Relaxed structures: TaCr3Al2C2

In TaCr3Al2C2, every Ta atom was replaced by Nb, Mo or Hf. Each began in the structure of TaCr3Al2C2, and the atoms and the lattice relaxed within its symmetry.

TaCr3Al2C2 (P3m1), relaxed in PBEsol (our DFT code):
{"group": "P3m1", "cell": {"a": 2.896, "c": 12.878}, "sites": [["Al", "1a", 0, 0, 0.6557], ["Al", "1b", "1/3", "2/3", 0.1782], ["C", "1c", "2/3", "1/3", 0.4157], ["C", "1c", "2/3", "1/3", 0.8936], ["Cr", "1a", 0, 0, 0.3358], ["Cr", "1b", "1/3", "2/3", 0.4953], ["Cr", "1b", "1/3", "2/3", 0.8171], ["Ta", "1a", 0, 0, 0.9988]]}

TaCr3Al2C2 (P3m1), relaxed in AM05 (VASP):
{"group": "P3m1", "cell": {"a": 2.895, "c": 12.877}, "sites": [["Al", "1a", 0, 0, 0.6557], ["Al", "1b", "1/3", "2/3", 0.1782], ["C", "1c", "2/3", "1/3", 0.4157], ["C", "1c", "2/3", "1/3", 0.894], ["Cr", "1a", 0, 0, 0.3357], ["Cr", "1b", "1/3", "2/3", 0.4956], ["Cr", "1b", "1/3", "2/3", 0.8168], ["Ta", "1a", 0, 0, 0.9987]]}

TaCr3Al2C2 (P3m1), relaxed in MS-PBEl (VASP):
{"group": "P3m1", "cell": {"a": 2.914, "c": 12.902}, "sites": [["Al", "1a", 0, 0, 0.6557], ["Al", "1b", "1/3", "2/3", 0.1781], ["C", "1c", "2/3", "1/3", 0.4159], ["C", "1c", "2/3", "1/3", 0.8937], ["Cr", "1a", 0, 0, 0.3354], ["Cr", "1b", "1/3", "2/3", 0.4963], ["Cr", "1b", "1/3", "2/3", 0.8167], ["Ta", "1a", 0, 0, 0.9985]]}

TaCr3Al2C2 (P3m1), relaxed in r2SCAN+rVV10 (our DFT code):
{"group": "P3m1", "cell": {"a": 2.898, "c": 12.917}, "sites": [["Al", "1a", 0, 0, 0.6555], ["Al", "1b", "1/3", "2/3", 0.1782], ["C", "1c", "2/3", "1/3", 0.4157], ["C", "1c", "2/3", "1/3", 0.8934], ["Cr", "1a", 0, 0, 0.3353], ["Cr", "1b", "1/3", "2/3", 0.4959], ["Cr", "1b", "1/3", "2/3", 0.8168], ["Ta", "1a", 0, 0, 0.9995]]}

TaCr3Al2C2 (P3m1), relaxed in HSE06 (our DFT code):
{"group": "P3m1", "cell": {"a": 2.898, "c": 12.764}, "sites": [["Al", "1a", 0, 0, 0.6554], ["Al", "1b", "1/3", "2/3", 0.1798], ["C", "1c", "2/3", "1/3", 0.4166], ["C", "1c", "2/3", "1/3", 0.8911], ["Cr", "1a", 0, 0, 0.3363], ["Cr", "1b", "1/3", "2/3", 0.4971], ["Cr", "1b", "1/3", "2/3", 0.8162], ["Ta", "1a", 0, 0, 0.9979]]}

TaCr3Al2C2 (P3m1), relaxed in HSEsol+SOC (our DFT code):
{"group": "P3m1", "cell": {"a": 2.88, "c": 12.69}, "sites": [["Al", "1a", 0, 0, 0.6553], ["Al", "1b", "1/3", "2/3", 0.18], ["C", "1c", "2/3", "1/3", 0.4167], ["C", "1c", "2/3", "1/3", 0.891], ["Cr", "1a", 0, 0, 0.3364], ["Cr", "1b", "1/3", "2/3", 0.4971], ["Cr", "1b", "1/3", "2/3", 0.816], ["Ta", "1a", 0, 0, 0.9979]]}

NbCr3Al2C2 (P3m1), relaxed in PBEsol (our DFT code):
{"group": "P3m1", "cell": {"a": 2.895, "c": 12.905}, "sites": [["Al", "1a", 0, 0, 0.6556], ["Al", "1b", "1/3", "2/3", 0.1782], ["C", "1c", "2/3", "1/3", 0.4161], ["C", "1c", "2/3", "1/3", 0.8929], ["Cr", "1a", 0, 0, 0.3365], ["Cr", "1b", "1/3", "2/3", 0.4957], ["Cr", "1b", "1/3", "2/3", 0.8166], ["Nb", "1a", 0, 0, 0.9985]]}

NbCr3Al2C2 (P3m1), relaxed in AM05 (VASP):
{"group": "P3m1", "cell": {"a": 2.898, "c": 12.902}, "sites": [["Al", "1a", 0, 0, 0.6555], ["Al", "1b", "1/3", "2/3", 0.1786], ["C", "1c", "2/3", "1/3", 0.4163], ["C", "1c", "2/3", "1/3", 0.8925], ["Cr", "1a", 0, 0, 0.3366], ["Cr", "1b", "1/3", "2/3", 0.496], ["Cr", "1b", "1/3", "2/3", 0.8161], ["Nb", "1a", 0, 0, 0.9988]]}

NbCr3Al2C2 (P3m1), relaxed in MS-PBEl (VASP):
{"group": "P3m1", "cell": {"a": 2.916, "c": 12.922}, "sites": [["Al", "1a", 0, 0, 0.6556], ["Al", "1b", "1/3", "2/3", 0.1784], ["C", "1c", "2/3", "1/3", 0.4164], ["C", "1c", "2/3", "1/3", 0.8927], ["Cr", "1a", 0, 0, 0.3363], ["Cr", "1b", "1/3", "2/3", 0.4967], ["Cr", "1b", "1/3", "2/3", 0.8161], ["Nb", "1a", 0, 0, 0.9981]]}

NbCr3Al2C2 (P3m1), relaxed in r2SCAN+rVV10 (our DFT code):
{"group": "P3m1", "cell": {"a": 2.898, "c": 12.952}, "sites": [["Al", "1a", 0, 0, 0.6554], ["Al", "1b", "1/3", "2/3", 0.1786], ["C", "1c", "2/3", "1/3", 0.4163], ["C", "1c", "2/3", "1/3", 0.8922], ["Cr", "1a", 0, 0, 0.3362], ["Cr", "1b", "1/3", "2/3", 0.4963], ["Cr", "1b", "1/3", "2/3", 0.8161], ["Nb", "1a", 0, 0, 0.9992]]}

NbCr3Al2C2 (P3m1), relaxed in HSE06 (our DFT code):
{"group": "P3m1", "cell": {"a": 2.898, "c": 12.768}, "sites": [["Al", "1a", 0, 0, 0.6554], ["Al", "1b", "1/3", "2/3", 0.1795], ["C", "1c", "2/3", "1/3", 0.4171], ["C", "1c", "2/3", "1/3", 0.8904], ["Cr", "1a", 0, 0, 0.3371], ["Cr", "1b", "1/3", "2/3", 0.4978], ["Cr", "1b", "1/3", "2/3", 0.8156], ["Nb", "1a", 0, 0, 0.9974]]}

NbCr3Al2C2 (P3m1), relaxed in HSEsol+SOC (our DFT code):
{"group": "P3m1", "cell": {"a": 2.88, "c": 12.701}, "sites": [["Al", "1a", 0, 0, 0.6553], ["Al", "1b", "1/3", "2/3", 0.1799], ["C", "1c", "2/3", "1/3", 0.4172], ["C", "1c", "2/3", "1/3", 0.8902], ["Cr", "1a", 0, 0, 0.3372], ["Cr", "1b", "1/3", "2/3", 0.4978], ["Cr", "1b", "1/3", "2/3", 0.8153], ["Nb", "1a", 0, 0, 0.9975]]}

MoCr3Al2C2 (P3m1), relaxed in PBEsol (our DFT code):
{"group": "P3m1", "cell": {"a": 2.865, "c": 12.815}, "sites": [["Al", "1a", 0, 0, 0.6574], ["Al", "1b", "1/3", "2/3", 0.1725], ["C", "1c", "2/3", "1/3", 0.4145], ["C", "1c", "2/3", "1/3", 0.8987], ["Cr", "1a", 0, 0, 0.3332], ["Cr", "1b", "1/3", "2/3", 0.4957], ["Cr", "1b", "1/3", "2/3", 0.8196], ["Mo", "1a", 0, 0, 0.9987]]}

MoCr3Al2C2 (P3m1), relaxed in AM05 (VASP):
{"group": "P3m1", "cell": {"a": 2.863, "c": 12.811}, "sites": [["Al", "1a", 0, 0, 0.6575], ["Al", "1b", "1/3", "2/3", 0.1723], ["C", "1c", "2/3", "1/3", 0.4145], ["C", "1c", "2/3", "1/3", 0.8993], ["Cr", "1a", 0, 0, 0.3329], ["Cr", "1b", "1/3", "2/3", 0.496], ["Cr", "1b", "1/3", "2/3", 0.8193], ["Mo", "1a", 0, 0, 0.9984]]}

MoCr3Al2C2 (P3m1), relaxed in MS-PBEl (VASP):
{"group": "P3m1", "cell": {"a": 2.885, "c": 12.843}, "sites": [["Al", "1a", 0, 0, 0.6574], ["Al", "1b", "1/3", "2/3", 0.1726], ["C", "1c", "2/3", "1/3", 0.4147], ["C", "1c", "2/3", "1/3", 0.8986], ["Cr", "1a", 0, 0, 0.333], ["Cr", "1b", "1/3", "2/3", 0.4964], ["Cr", "1b", "1/3", "2/3", 0.8191], ["Mo", "1a", 0, 0, 0.9986]]}

MoCr3Al2C2 (P3m1), relaxed in r2SCAN+rVV10 (our DFT code):
{"group": "P3m1", "cell": {"a": 2.868, "c": 12.848}, "sites": [["Al", "1a", 0, 0, 0.6573], ["Al", "1b", "1/3", "2/3", 0.1726], ["C", "1c", "2/3", "1/3", 0.4146], ["C", "1c", "2/3", "1/3", 0.8982], ["Cr", "1a", 0, 0, 0.3329], ["Cr", "1b", "1/3", "2/3", 0.4962], ["Cr", "1b", "1/3", "2/3", 0.8191], ["Mo", "1a", 0, 0, 0.9993]]}

MoCr3Al2C2 (P3m1), relaxed in HSE06 (our DFT code):
{"group": "P3m1", "cell": {"a": 2.867, "c": 12.667}, "sites": [["Al", "1a", 0, 0, 0.6574], ["Al", "1b", "1/3", "2/3", 0.1732], ["C", "1c", "2/3", "1/3", 0.4152], ["C", "1c", "2/3", "1/3", 0.8973], ["Cr", "1a", 0, 0, 0.3336], ["Cr", "1b", "1/3", "2/3", 0.4972], ["Cr", "1b", "1/3", "2/3", 0.8186], ["Mo", "1a", 0, 0, 0.9978]]}

MoCr3Al2C2 (P3m1), relaxed in HSEsol+SOC (our DFT code):
{"group": "P3m1", "cell": {"a": 2.848, "c": 12.607}, "sites": [["Al", "1a", 0, 0, 0.6572], ["Al", "1b", "1/3", "2/3", 0.1737], ["C", "1c", "2/3", "1/3", 0.4153], ["C", "1c", "2/3", "1/3", 0.8971], ["Cr", "1a", 0, 0, 0.3336], ["Cr", "1b", "1/3", "2/3", 0.4971], ["Cr", "1b", "1/3", "2/3", 0.8184], ["Mo", "1a", 0, 0, 0.998]]}

HfCr3Al2C2 (P3m1), relaxed in r2SCAN (our DFT code):
{"group": "P3m1", "cell": {"a": 2.94, "c": 13.048}, "sites": [["Al", "1a", 0, 0, 0.6536], ["Al", "1b", "1/3", "2/3", 0.184], ["C", "1c", "2/3", "1/3", 0.418], ["C", "1c", "2/3", "1/3", 0.8876], ["Cr", "1a", 0, 0, 0.3402], ["Cr", "1b", "1/3", "2/3", 0.4966], ["Cr", "1b", "1/3", "2/3", 0.8129], ["Hf", "1a", 0, 0, 0.9974]]}

HfCr3Al2C2 (P3m1), relaxed in PBEsol (our DFT code):
{"group": "P3m1", "cell": {"a": 2.928, "c": 12.999}, "sites": [["Al", "1a", 0, 0, 0.6538], ["Al", "1b", "1/3", "2/3", 0.184], ["C", "1c", "2/3", "1/3", 0.4182], ["C", "1c", "2/3", "1/3", 0.8878], ["Cr", "1a", 0, 0, 0.3405], ["Cr", "1b", "1/3", "2/3", 0.4963], ["Cr", "1b", "1/3", "2/3", 0.813], ["Hf", "1a", 0, 0, 0.9968]]}

HfCr3Al2C2 (P3m1), relaxed in AM05 (VASP):
{"group": "P3m1", "cell": {"a": 2.927, "c": 12.993}, "sites": [["Al", "1a", 0, 0, 0.6539], ["Al", "1b", "1/3", "2/3", 0.1839], ["C", "1c", "2/3", "1/3", 0.4182], ["C", "1c", "2/3", "1/3", 0.8881], ["Cr", "1a", 0, 0, 0.3404], ["Cr", "1b", "1/3", "2/3", 0.4966], ["Cr", "1b", "1/3", "2/3", 0.8128], ["Hf", "1a", 0, 0, 0.9963]]}

HfCr3Al2C2 (P3m1), relaxed in MS-PBEl (VASP):
{"group": "P3m1", "cell": {"a": 2.95, "c": 13.011}, "sites": [["Al", "1a", 0, 0, 0.6538], ["Al", "1b", "1/3", "2/3", 0.1841], ["C", "1c", "2/3", "1/3", 0.4184], ["C", "1c", "2/3", "1/3", 0.8877], ["Cr", "1a", 0, 0, 0.3404], ["Cr", "1b", "1/3", "2/3", 0.4974], ["Cr", "1b", "1/3", "2/3", 0.8123], ["Hf", "1a", 0, 0, 0.996]]}

HfCr3Al2C2 (P3m1), relaxed in r2SCAN+rVV10 (our DFT code):
{"group": "P3m1", "cell": {"a": 2.933, "c": 13.029}, "sites": [["Al", "1a", 0, 0, 0.6536], ["Al", "1b", "1/3", "2/3", 0.1839], ["C", "1c", "2/3", "1/3", 0.418], ["C", "1c", "2/3", "1/3", 0.8876], ["Cr", "1a", 0, 0, 0.3399], ["Cr", "1b", "1/3", "2/3", 0.4968], ["Cr", "1b", "1/3", "2/3", 0.8128], ["Hf", "1a", 0, 0, 0.9976]]}

HfCr3Al2C2 (P3m1), relaxed in HSE06 (our DFT code):
{"group": "P3m1", "cell": {"a": 2.935, "c": 12.874}, "sites": [["Al", "1a", 0, 0, 0.653], ["Al", "1b", "1/3", "2/3", 0.1859], ["C", "1c", "2/3", "1/3", 0.419], ["C", "1c", "2/3", "1/3", 0.8853], ["Cr", "1a", 0, 0, 0.3411], ["Cr", "1b", "1/3", "2/3", 0.4986], ["Cr", "1b", "1/3", "2/3", 0.8114], ["Hf", "1a", 0, 0, 0.996]]}

HfCr3Al2C2 (P3m1), relaxed in HSEsol+SOC (our DFT code):
{"group": "P3m1", "cell": {"a": 2.914, "c": 12.804}, "sites": [["Al", "1a", 0, 0, 0.6529], ["Al", "1b", "1/3", "2/3", 0.1859], ["C", "1c", "2/3", "1/3", 0.419], ["C", "1c", "2/3", "1/3", 0.8855], ["Cr", "1a", 0, 0, 0.341], ["Cr", "1b", "1/3", "2/3", 0.4986], ["Cr", "1b", "1/3", "2/3", 0.8114], ["Hf", "1a", 0, 0, 0.996]]}
